Orthorhombic SrCdZn2In from first principles

This crystal was built from SrAgZn2In (Imm2) by replacing Ag by Cd.

Method
Our DFT code relaxed the cell in r2SCAN, with our DFT code's soft PAW datasets, plane waves to 500 eV, Gaussian smearing of 0.1 eV. A copy was also relaxed with the hybrid HSE06 (our DFT code).

Computing times, on virtual CPUs of a shared AMD EPYC server
Method | k-points | One run
r2SCAN (our DFT code) | 9×9×9 | 1.9 min on 1 CPU
OFR2 (VASP) | 9×9×9 | not given
r2SCAN+SOC (our DFT code) | 9×9×9 | 2.4 min on 6 CPUs
HSE06 (our DFT code) | 7×7×7 | 81 s on 4 CPUs
HSEsol (our DFT code) | 7×7×7 | 73 s on 4 CPUs
One run is the wall time to compute the 5-atom cell from scratch, at fixed geometry with those k-points, plus any analysis of its bands, orbitals and charges, which differs between methods.

The plasma energy is the unscreened one, from the bands' slopes on the Fermi surface, which was sampled on a fine grid of its own, and not on the k-mesh. It is not the plasmon's energy, which is shifted by transitions between bands. Among metals that have been measured, Drude fits to optical data mostly come within 10% of such values for simple and noble metals. They are up to about 40% lower for transition metals and their compounds, and lower still for strongly correlated ones. The mean over directions is a root mean square. The resistivity is only the part that phonons cause in a perfect, ordered crystal, by the Boltzmann equation with harmonic phonons and no thermal expansion. In tests, half of 74 compounds measured 1.1 to 2 times r2SCAN's value, or 1.2 to 2.1 times PBEsol's, in part from their defects. A quarter measured more, carbides often several times as much, and a few about a third less than was computed. The mean over directions is the inverse of the mean conductivity, and is near a polycrystal's value. HSE06 tends to make a metal's bands too wide and its moments too large, so a GGA is often nearer to measurement.

Structure
Orthorhombic, Imm2 (No. 44), with a = 4.490 Å, b = 4.517 Å, c = 11.649 Å
Zn 2a (0, 0, 0.6187), 2b (1/2, 0, 0.2386)
Sr 2a (0, 0, 0.0048)
Cd 2a (0, 0, 0.3909)
In 2b (0, 1/2, 0.2439)

Properties
Property | r2SCAN | HSE06
Formation energy (eV/atom) | −0.287 | −0.251
Volume per atom (Å³) | 23.63 | 24.29
Resistivity from phonons at 300 K (mean over directions), in μΩ cm | 18.9 | n/a
Drude plasma energy (mean over directions), in eV | 6.06 | n/a

It has no band gap in r2SCAN. It has none in HSE06 or HSEsol either.

Stability
At 0 K, r2SCAN finds no imaginary vibration in a supercell of 135 atoms.